TaVGe (Fmmm)

This crystal was built from TaNbGe (Fmmm) by replacing Nb by V.

How was it computed?
Structure relaxed by r2SCAN in a DFT program. Relaxed separately: the hybrid HSE06.

Computing times, on virtual CPUs of a shared AMD EPYC server
Method | k-points | One run
r2SCAN | 10×10×10 | 69 s on 1 CPU
r2SCAN+SOC | 10×10×10 | 1.6 min on 2 CPUs
HSE06 | 8×8×8 | 48 s on 6 CPUs
PBEsol+DMFT (w2dynamics) | 8×8×8 | not given
One run is the wall time to compute the 6-atom cell from scratch, at fixed geometry with those k-points, plus any analysis of its bands, orbitals and charges, which differs between methods. DMFT's k-points and times are for primitive cells, which can have fewer atoms, and one run covers its bands and all the iterations of its loop.

The plasma energy is the unscreened one, from the bands' slopes on the Fermi surface, which was sampled on a fine grid of its own, and not on the k-mesh. It is not the plasmon's energy, which is shifted by transitions between bands. Among metals that have been measured, Drude fits to optical data mostly come within 10% of such values for simple and noble metals. They are up to about 40% lower for transition metals and their compounds, and lower still for strongly correlated ones. The mean over directions is a root mean square. Spin-orbit coupling can matter with Ta: in tests on metals with 5d elements, it lowered the plasma energy by 5% typically and 17% at most. The resistivity is only the part that phonons cause in a perfect, ordered crystal, by the Boltzmann equation with harmonic phonons and no thermal expansion. In tests, half of 74 compounds measured 1.1 to 2 times r2SCAN's value, or 1.2 to 2.1 times PBEsol's, in part from their defects. A quarter measured more, carbides often several times as much, and a few about a third less than was computed. Spin-orbit coupling is left out, and can matter with Ta: in tests with Ta, W, Re, Ir and Pt, leaving it out put the resistivity 4 to 36% low. With a mean free path under about 3 nm a real metal's resistivity begins to saturate. That is left out, and may be why PBEsol puts titanium's and vanadium's about 25% high. Vanadium's is 60% high in r2SCAN, which makes its coupling too strong. The mean over directions is the inverse of the mean conductivity, and is near a polycrystal's value. HSE06 tends to make a metal's bands too wide and its moments too large, so a GGA is often nearer to measurement.

Where are the atoms?
The crystal is orthorhombic (Fmmm). Its primitive cell in fractional coordinates:
a, b, c = 6.009, 4.91, 5.04 Å; α, β, γ = 74.29°, 51.87°, 53.84°
Ge 0.25 0.25 0.25
Ge 0.75 0.75 0.75
V 0.3583 0.6417 0.3583
V 0.6417 0.3583 0.6417
Ta 0.1603 0.1603 0.8397
Ta 0.8397 0.8397 0.1603

What does the calculation predict?
Formation energy (eV/atom): r2SCAN gives −0.212, HSE06 gives −0.270
Volume per atom (Å³): r2SCAN gives 15.57, HSE06 gives 15.54
Resistivity from phonons at 300 K (mean over directions), in μΩ cm: r2SCAN gives 89.4
Drude plasma energy (mean over directions), in eV: r2SCAN gives 3.50

It has no band gap in r2SCAN, and the states at the Fermi level are mainly V d and Ta d. It has none in HSE06 either. Dynamical mean-field theory (PBEsol+DMFT in w2dynamics; U = 4.9 eV and J = 0.64 eV on V d) describes the paramagnet at 600 K. Such results depend on U and J. The paramagnet is a Fermi liquid. It has a mass enhancement of 1.2 and no large unscreened d moment.

What is known of its stability?
At 0 K, r2SCAN finds no imaginary vibration in a supercell of 48 atoms.